Relaxed structures: Ca3Au2Zn9

One point defect at a time was put into Ca3Au2Zn9: Zn vacancy (9-fold site); Au interstitial. The perfect cell has 28 atoms. Its lattice was held, and the atoms relaxed.

Ca3Au2Zn9 (C2/m), relaxed in r2SCAN:
{"group": "C2/m", "cell": {"a": 13.898, "b": 8.939, "c": 4.356, "beta": 108.26}, "sites": [["Au", "4h", 0, 0.2885, 0.5], ["Ca", "2a", 0, 0, 0], ["Ca", "4i", 0.1941, 0.5, 0.6944], ["Zn", "2b", 0, 0.5, 0], ["Zn", "8j", 0.1291, 0.2833, 0.1293], ["Zn", "8j", 0.1746, 0.1441, 0.6749]]}

Ca3Au2Zn9 (C2/m), relaxed in PBEsol:
{"group": "C2/m", "cell": {"a": 13.782, "b": 8.87, "c": 4.326, "beta": 108.29}, "sites": [["Au", "4h", 0, 0.2926, 0.5], ["Ca", "2a", 0, 0, 0], ["Ca", "4i", 0.1952, 0.5, 0.6953], ["Zn", "2b", 0, 0.5, 0], ["Zn", "8j", 0.1296, 0.2834, 0.1298], ["Zn", "8j", 0.1745, 0.144, 0.6748]]}

A neutral Zn vacancy (9-fold site) in Ca3Au2Zn9 (C2/m), 28-atom cell, relaxed in r2SCAN:
27
Lattice="-2.1778 4.4697 6.5987 -2.1778 -4.4697 6.5987 8.7112 0 0" pbc="T T T"
Zn 2.208 -1.288 2.304
Zn 6.508 -1.277 2.273
Zn 2.167 1.326 2.349
Zn 6.558 1.295 2.29
Ca 0.005 -0.011 4.06
Ca 4.349 0.008 4.066
Zn 6.536 -1.966 4.821
Zn 6.511 1.951 4.845
Zn 2.173 -1.953 4.853
Zn 2.184 2.009 4.977
Au -0.036 -1.899 6.589
Au 4.398 -1.909 6.577
Zn 2.182 -0.129 6.622
Zn 6.536 0.035 6.559
Au 4.376 1.817 6.638
Au -0.026 1.902 6.581
Ca -2.13 4.455 6.597
Ca 2.148 -4.238 6.761
Zn 2.176 1.934 8.202
Zn -2.17 -1.903 8.272
Zn -2.179 1.927 8.346
Ca 0.069 -0.054 9.114
Ca 4.279 -0.083 9.14
Zn 2.16 1.296 10.827
Zn -2.171 -1.307 10.858
Zn -2.163 1.233 10.883
Zn 2.154 -1.234 11.051

A neutral Zn vacancy (9-fold site) in Ca3Au2Zn9 (C2/m), 28-atom cell, relaxed in PBEsol:
27
Lattice="-2.1629 4.4348 6.5428 -2.1629 -4.4348 6.5428 8.6516 0 0" pbc="T T T"
Zn 6.466 -1.257 2.247
Zn 2.19 -1.264 2.275
Zn 2.188 1.335 2.33
Zn 6.474 1.303 2.273
Ca 0.004 -0.004 3.999
Ca 4.321 -0.003 4.024
Zn 2.157 -1.934 4.803
Zn 6.494 -1.948 4.775
Zn 6.472 1.93 4.812
Zn 2.167 1.972 4.943
Au -0.034 -1.851 6.532
Au 4.367 -1.863 6.52
Zn 6.496 0.022 6.507
Au -0.022 1.848 6.529
Ca -2.131 4.427 6.539
Zn 2.167 -0.139 6.589
Au 4.343 1.774 6.576
Ca 2.136 -4.213 6.69
Zn 2.16 1.929 8.147
Zn -2.157 -1.893 8.221
Zn -2.163 1.915 8.272
Ca 0.062 -0.042 9.049
Ca 4.257 -0.072 9.075
Zn 2.147 1.272 10.747
Zn -2.153 -1.293 10.777
Zn -2.149 1.226 10.794
Zn 2.139 -1.255 10.915

A neutral Au interstitial in Ca3Au2Zn9 (C2/m), 28-atom cell, relaxed in r2SCAN:
29
Lattice="-2.1778 4.4697 6.5987 -2.1778 -4.4697 6.5987 8.7112 0 0" pbc="T T T"
Ca 0.876 0 0.29
Zn 6.471 -1.34 2.48
Zn 6.471 1.34 2.48
Zn 2.109 -1.426 2.613
Zn 2.109 1.426 2.613
Ca -0.08 0 4.097
Ca 4.271 0 4.06
Zn 6.391 -2.105 5.025
Zn 6.391 2.105 5.025
Zn 2.165 -2.142 5.129
Zn 2.165 2.142 5.129
Zn 2.064 0 6.639
Zn 6.512 0 6.624
Au -0.123 -1.709 6.66
Au 4.333 -1.591 6.668
Au 4.333 1.591 6.668
Au -0.123 1.709 6.66
Zn 2.092 -2.468 7.914
Zn 2.092 2.468 7.914
Zn -2.27 -1.981 8.336
Zn -2.27 1.981 8.336
Ca -0.079 0 9.221
Ca 4.241 0 9.237
Zn 2.097 -1.58 10.408
Zn 2.097 1.58 10.408
Zn -2.302 -1.358 10.857
Zn -2.302 1.358 10.857
Au -0.767 0 12.667
Ca 2.014 0 12.947

A neutral Au interstitial in Ca3Au2Zn9 (C2/m), 28-atom cell, relaxed in PBEsol:
29
Lattice="-2.1629 4.4348 6.5428 -2.1629 -4.4348 6.5428 8.6516 0 0" pbc="T T T"
Ca 0.766 0 0.28
Zn 6.45 -1.325 2.455
Zn 6.45 1.325 2.455
Zn 2.097 -1.394 2.562
Zn 2.097 1.394 2.562
Ca 4.245 0 4.006
Ca -0.064 0 4.068
Zn 6.355 -2.08 4.969
Zn 6.355 2.08 4.969
Zn 2.148 -2.14 5.078
Zn 2.148 2.14 5.078
Zn -2.165 0 6.55
Au -0.115 -1.718 6.602
Au 4.311 -1.572 6.596
Zn 2.049 0 6.591
Au 4.311 1.572 6.596
Au -0.115 1.718 6.602
Zn 2.099 -2.426 7.867
Zn 2.099 2.426 7.867
Zn -2.245 -1.943 8.268
Zn -2.245 1.943 8.268
Ca -0.068 0 9.137
Ca 4.21 0 9.147
Zn 2.085 -1.546 10.337
Zn 2.085 1.546 10.337
Zn -2.279 -1.33 10.767
Zn -2.279 1.33 10.767
Au -0.82 0 12.657
Ca 1.946 0 12.848
